Crystal record: In3Ga3AsSb5 (Pmm2)

The starting structure is that of InSb (Pmmn), with 1/6 of the Sb replaced by As and 1/2 of the In replaced by Ga in one ordered arrangement.

How was it computed?
The geometry is from r2SCAN (VASP, 520 eV cutoff) under symmetry constraints. Single-point runs followed with BEEF-vdW (VASP). Values from PBEsol (VASP) follow a separate relaxation.

Computing times, on virtual CPUs of a shared Intel Xeon server
Method | k-points | One run
r2SCAN (VASP) | 6×6×4 | 5.2 min on 8 CPUs
PBEsol (VASP) | 6×6×4 | 2.3 min on 6 CPUs
BEEF-vdW (VASP) | 6×6×4 | 6.5 min on 2 CPUs
TPSS (VASP) | 6×6×4 | 7.9 min on 4 CPUs
One run is the wall time to compute the 12-atom cell from scratch, at fixed geometry with those k-points, plus any analysis of its bands, orbitals and charges, which differs between methods.

Optical values are for the mean permittivity over polarisations, from direct transitions, broadened by 0.1 eV or more, and lack excitons, local fields and phonons. They have a k-mesh of their own (8×8×6), which can leave them a few per cent off. Free electrons have Gaussian fillings of 0.2 eV here, and an assumed damping of 0.1 eV. In tests on known metals, the reflectance of orange or red light was typically 5 points off, but up to 30 in coloured ones such as copper and gold. In tests on known crystals, the index and extinction at 193 nm were typically 0.1 off, and at times 0.6. BEEF-vdW is a GGA with nonlocal correlation for dispersion forces, fitted with surface chemistry in mind.

Where are the atoms?
The crystal is orthorhombic (Pmm2). Its primitive cell in POSCAR format:
In3Ga3AsSb5
1.0
5.6852 0 0
0 5.6296 0
0 0 9.3897
Ga As In Sb
3 1 3 5
Direct
0 0 0.9734
0 0 0.6668
0.5 0.5 0.0038
0.5 0 0.2658
0.5 0.5 0.3183
0 0 0.3069
0.5 0.5 0.6803
0 0.5 0.0775
0 0.5 0.4223
0.5 0 0.5872
0 0.5 0.7523
0.5 0 0.9455

What does the calculation predict?
Property | Method and value
Formation energy (eV/atom) | r2SCAN gives 0.028, PBEsol gives 0.009
Volume per atom (Å³) | r2SCAN gives 25.04, PBEsol gives 24.18
Reflectance at 589 nm (%) | r2SCAN gives 74.5, PBEsol gives 77.3, BEEF-vdW gives 77.3
Refractive index at 589 nm | r2SCAN gives 2.65, PBEsol gives 2.53, BEEF-vdW gives 2.31
Extinction coefficient at 193 nm | r2SCAN gives 2.24, PBEsol gives 2.35, BEEF-vdW gives 2.26

It has no band gap in r2SCAN. The machine-learned potential PET-OMAD-S has no result, as it relaxes the crystal to another structure.

What is known of its stability?
In r2SCAN it is unstable against its elements.